Crystal record: Li3RhH6 (C2/m)

The starting structure is a calculated one from the Alexandria database (agm003572128).

Method
We optimised the atoms and lattice with plane-wave r2SCAN in VASP, keeping the symmetry. We then ran the hybrid HSE06 (VASP) and PBEsol+SOC (VASP) on the result. For comparison we relaxed it with PBEsol (VASP).

Computing times, on virtual CPUs of a shared Intel Xeon server
Method | k-points | One run
r2SCAN (VASP) | 8×8×8 | not given
r2SCAN (GPAW) | 8×8×8 | 3 min on 4 CPUs
PBEsol (VASP) | 8×8×8 | not given
PBEsol+SOC (VASP) | 8×8×8 | not given
MS1 (VASP) | 8×8×8 | not given
MS2 (GPAW) | 8×8×8 | 3.4 min on 2 CPUs
HSE06 (VASP) | 8×8×8 | not given
DD-r2SCANH (VASP) | 5×5×5 | not given
RPA@r2SCAN (VASP) | n/a | not given
HSE06+BSE (VASP) | 7×7×7 | not given
PBEsol+DMFT (w2dynamics) | 8×8×8 | not given
One run is the wall time to compute the 10-atom cell from scratch, at fixed geometry with those k-points, plus any analysis of its bands, orbitals and charges, which differs between methods. HSE06 (VASP) takes its exact exchange from every second k-point along each axis. One run of DD-r2SCANH (VASP) leaves out the run for its permittivity. The time of a method with +BSE in its name includes its semilocal bands and screening, but not the run whose gap it borrows. The RPA's time for a cell covers about twenty starts of its program, on the primitive cell and several k-meshes, which count as one run. DMFT's k-points and times are for primitive cells, which can have fewer atoms, and one run covers its bands and all the iterations of its loop.

Structure
The crystal is monoclinic (C2/m). Its primitive cell in fractional coordinates:
a, b, c = 4.778, 4.778, 4.785 Å; α, β, γ = 119.31°, 119.31°, 60.19°
H 0.2723 0.2723 0.1657
H 0.7277 0.7277 0.8343
H 0.7988 0.32 0.3295
H 0.2012 0.68 0.6705
H 0.68 0.2012 0.6705
H 0.32 0.7988 0.3295
Li 0 0 0
Li 0.2469 0.2469 0.7316
Li 0.7531 0.7531 0.2684
Rh 0.5 0.5 0.5

Stability
At 0 K, the machine-learned potential PET-OMat-S finds it unstable, with imaginary vibration in a supercell of 80 atoms (down to 171i cm⁻¹). The RPA's numerical error is about 5 meV per atom in a crystal with a clear gap and 15 in one without (40 in a magnetic metal), or at times three times that, so it doesn't resolve smaller differences. In RPA@r2SCAN (VASP), at the r2SCAN geometry, this crystal's formation energy from the elements is −0.383 eV/atom.

Properties
Property | r2SCAN | HSE06 | PBEsol | PBEsol+SOC
Band gap (eV) | 3.56 | 4.15 | 2.95 | 2.96
Formation energy (eV/atom) | −0.462 | n/a | −0.438 | n/a
Volume per atom (Å³) | 7.82 | n/a | 7.72 | n/a
Harmonic-mean electron mass (m_e) | 0.971 | n/a | 0.913 | n/a
Harmonic-mean hole mass (m_e) | 0.54 | n/a | 0.49 | n/a

In r2SCAN the gap is indirect; the valence edge is mainly H s and Rh p; the conduction edge is mainly Rh d. In GPAW, r2SCAN gives a harmonic-mean electron mass of 0.888 m_e. Dynamical mean-field theory (PBEsol+DMFT in w2dynamics; U = 4.5 eV and J = 0.67 eV on Rh d) describes the paramagnet at 600 K. Such results depend on U and J, and a gap is typically 0.6 eV off. The paramagnet is an insulator, whose gap is set by a wide band with few states. It has a gap of about 2.9 eV and no large unscreened d moment. Excitons were added by the Bethe-Salpeter equation (HSE06+BSE, in VASP), on r2SCAN bands moved rigidly to the gap of HSE06. In tests, such excitons' binding energies lay 10 to 90% above those of published calculations. The ions are held still. In a polar crystal their screening weakens the real binding, at times severalfold if it is well under 1 eV. The equation's k-mesh and limited bands can put its refractive index 5% off, or 10% near the absorption edge. HSE06's gap is often 1 to 3 eV too narrow in a wide-gap crystal, and about 1 eV in a thin film, which puts the excitons too low by as much, and an index up to 15% too high. In HSE06+BSE, the lowest direct exciton's binding energy is 1.64 eV and the mean refractive index at 589 nm is 2.38. The binding energy counts from the smallest direct gap, and that exciton is dark or weak.